Relaxed structures: Pt2Te

Films of Pt2Te were cut with (0001), (10-10), (11-20) or (10-11) faces. Each has the bulk's composition, and bare surfaces. The in-plane lattice was held at the bulk's, and all atoms relaxed.

The (10-10) surface of Pt2Te (P63/mmc), 13.5 Å film, relaxed in r2SCAN:
24
Lattice="3.9119 0 0 0 8.8517 0 0 0 25.417" pbc="T T F"
Pt 0 0.736 6.72
Pt 0 3.69 6.72
Te 1.956 2.213 7.482
Te 1.956 6.639 7.529
Pt 0 5.229 8.833
Pt 0 8.048 8.833
Pt 1.956 0.751 9.892
Pt 1.956 3.674 9.892
Te 0 2.213 11.01
Te 0 6.639 11.041
Pt 1.956 5.17 12.149
Pt 1.956 8.108 12.149
Pt 0 0.744 13.268
Pt 0 3.682 13.268
Te 1.956 2.213 14.376
Te 1.956 6.639 14.407
Pt 0 5.177 15.525
Pt 0 8.1 15.525
Pt 1.956 0.803 16.584
Pt 1.956 3.623 16.584
Te 0 2.213 17.888
Te 0 6.639 17.935
Pt 1.956 5.161 18.697
Pt 1.956 8.116 18.697

The (10-10) surface of Pt2Te (P63/mmc), 13.5 Å film, relaxed in PBEsol:
24
Lattice="3.9103 0 0 0 8.6846 0 0 0 25.417" pbc="T T F"
Pt 0 0.717 6.707
Pt 0 3.626 6.707
Te 1.955 2.171 7.506
Te 1.955 6.513 7.531
Pt 0 5.128 8.831
Pt 0 7.899 8.831
Pt 1.955 0.739 9.89
Pt 1.955 3.603 9.89
Te 0 2.171 11.01
Te 0 6.513 11.043
Pt 1.955 5.073 12.147
Pt 1.955 7.953 12.147
Pt 0 0.731 13.27
Pt 0 3.611 13.27
Te 1.955 2.171 14.374
Te 1.955 6.513 14.407
Pt 0 5.082 15.527
Pt 0 7.945 15.527
Pt 1.955 0.786 16.586
Pt 1.955 3.557 16.586
Te 0 2.171 17.886
Te 0 6.513 17.91
Pt 1.955 5.059 18.71
Pt 1.955 7.968 18.71

The (11-20) surface of Pt2Te (P63/mmc), 7.8 Å film, relaxed in r2SCAN:
24
Lattice="8.8517 0 0 0 6.7757 0 0 0 18.8655" pbc="T T F"
Te 6.639 3.318 6.375
Te 2.213 3.458 6.375
Pt 5.213 1.057 6.723
Pt 8.065 1.057 6.723
Pt 0.787 5.719 6.723
Pt 3.639 5.719 6.723
Te 2.213 0.073 8.495
Pt 0.781 2.318 8.468
Pt 3.645 2.318 8.468
Pt 5.207 4.457 8.468
Pt 8.071 4.457 8.468
Te 6.639 6.703 8.495
Pt 5.207 1.07 10.397
Pt 8.071 1.07 10.397
Te 6.639 3.315 10.37
Te 2.213 3.461 10.37
Pt 0.781 5.706 10.397
Pt 3.645 5.706 10.397
Pt 0.787 2.331 12.142
Pt 3.639 2.331 12.142
Pt 5.213 4.445 12.142
Pt 8.065 4.445 12.142
Te 2.213 0.07 12.491
Te 6.639 6.706 12.491

The (11-20) surface of Pt2Te (P63/mmc), 7.8 Å film, relaxed in PBEsol:
24
Lattice="8.6846 0 0 0 6.7728 0 0 0 18.8655" pbc="T T F"
Te 6.513 3.325 6.391
Te 2.171 3.448 6.391
Pt 5.111 1.058 6.703
Pt 7.916 1.058 6.703
Pt 0.768 5.714 6.703
Pt 3.574 5.714 6.703
Te 2.171 0.073 8.5
Pt 0.759 2.314 8.466
Pt 3.584 2.314 8.466
Pt 5.101 4.459 8.466
Pt 7.926 4.459 8.466
Te 6.513 6.7 8.5
Pt 5.101 1.073 10.399
Pt 7.926 1.073 10.399
Te 6.513 3.314 10.365
Te 2.171 3.459 10.365
Pt 0.759 5.7 10.399
Pt 3.584 5.7 10.399
Pt 0.768 2.328 12.163
Pt 3.574 2.328 12.163
Pt 5.111 4.445 12.163
Pt 7.916 4.445 12.163
Te 2.171 0.062 12.475
Te 6.513 6.711 12.475

The (10-11) surface of Pt2Te (P63/mmc), 12.6 Å film, relaxed in r2SCAN:
24
Lattice="3.9119 0 0 -1.956 9.4777 0 0 0 24.0418" pbc="T T F"
Te 1.956 7.469 6.433
Pt 0 4.291 6.981
Pt 0 9.187 7.098
Pt 0 1.43 7.443
Te 1.956 3.092 8.057
Pt 0 6.593 8.156
Pt 1.956 5.517 9.67
Te 0 8.709 9.688
Pt 0 1.021 10.192
Pt 1.956 2.809 10.719
Pt 1.956 7.731 11.228
Te 0 4.577 11.266
Te 0 0.432 12.776
Pt 0 6.756 12.813
Pt 1.956 2.2 13.323
Pt 0 3.988 13.85
Te 1.956 5.778 14.354
Pt 0 8.969 14.372
Pt 1.956 7.894 15.886
Te 1.956 1.917 15.985
Pt 0 3.578 16.599
Pt 1.956 5.3 16.944
Pt 0 0.718 17.061
Te 0 7.018 17.609

The (10-11) surface of Pt2Te (P63/mmc), 12.6 Å film, relaxed in PBEsol:
24
Lattice="3.9103 0 0 -1.9551 9.3215 0 0 0 24.0418" pbc="T T F"
Te 1.955 7.275 6.472
Pt 0 4.187 6.94
Pt 0 9.01 7.103
Pt 0 1.386 7.454
Te 1.955 3.034 8.075
Pt 0 6.458 8.166
Pt 1.955 5.391 9.66
Te 0 8.555 9.699
Pt 0 0.994 10.189
Pt 1.955 2.756 10.727
Pt 1.955 7.592 11.227
Te 0 4.5 11.265
Te 0 0.426 12.777
Pt 0 6.656 12.815
Pt 1.955 2.17 13.315
Pt 0 3.932 13.853
Te 1.955 5.693 14.343
Pt 0 8.857 14.382
Pt 1.955 7.79 15.876
Te 1.955 1.892 15.966
Pt 0 3.541 16.588
Pt 1.955 5.238 16.939
Pt 0 0.739 17.102
Te 0 6.972 17.57
